Tetragonal NbRh2Pt from first principles

NbRh2Pt was derived from NbRu2Pt (P4/mmm) by replacing Ru by Rh.

Method
Our DFT code relaxed the cell in r2SCAN, with our DFT code's soft PAW datasets, plane waves to 500 eV, Gaussian smearing of 0.1 eV. A copy was also relaxed with PBEsol (our DFT code).

Computing times, on virtual CPUs of a shared AMD EPYC server
Method | k-points | One run
r2SCAN (our DFT code) | 10×10×10 | 41 s on 1 CPU
PBEsol (our DFT code) | 10×10×10 | 18 s on 1 CPU
TM (VASP) | 10×10×10 | not given
LAK (VASP) | 10×10×10 | not given
HSE06 (our DFT code) | 8×8×8 | 44 s on 4 CPUs
One run is the wall time to compute the 4-atom cell from scratch, at fixed geometry with those k-points, plus any analysis of its bands, orbitals and charges, which differs between methods.

The plasma energy is the unscreened one, from the bands' slopes on the Fermi surface, which was sampled on a fine grid of its own, and not on the k-mesh. It is not the plasmon's energy, which is shifted by transitions between bands. Among metals that have been measured, Drude fits to optical data mostly come within 10% of such values for simple and noble metals. They are up to about 40% lower for transition metals and their compounds, and lower still for strongly correlated ones. The mean over directions is a root mean square. Spin-orbit coupling can matter with Pt: in tests on metals with 5d elements, it lowered the plasma energy by 5% typically and 17% at most. The resistivity is only the part that phonons cause in a perfect, ordered crystal, by the Boltzmann equation with harmonic phonons and no thermal expansion. In tests, half of 74 compounds measured 1.1 to 2 times r2SCAN's value, or 1.2 to 2.1 times PBEsol's, in part from their defects. A quarter measured more, carbides often several times as much, and a few about a third less than was computed. Spin-orbit coupling is left out, and can matter with Pt: in tests with Ta, W, Re, Ir and Pt, leaving it out put the resistivity 4 to 36% low. The mean over directions is the inverse of the mean conductivity, and is near a polycrystal's value.

Structure
The crystal is tetragonal (P4/mmm). Its primitive cell in extended XYZ format, in Å:
4
Lattice="3.9312 0 0 0 3.9312 0 0 0 3.8346" pbc="T T T"
Nb 0 0 0
Rh 0 1.966 1.917
Rh 1.966 0 1.917
Pt 1.966 1.966 0

Properties
Method | Formation energy (eV/atom) | Volume per atom (Å³) | Resistivity from phonons at 300 K (mean over directions), in μΩ cm | Drude plasma energy (mean over directions), in eV
r2SCAN | −0.651 | 14.82 | 17.8 | 4.85
PBEsol | −0.622 | 14.57 | 15.9 | 4.86

It has no band gap in r2SCAN, and the states at the Fermi level are mainly Rh d and Pt d. It has none in HSE06 either.

Stability
At 0 K, r2SCAN finds no imaginary vibration in a supercell of 144 atoms.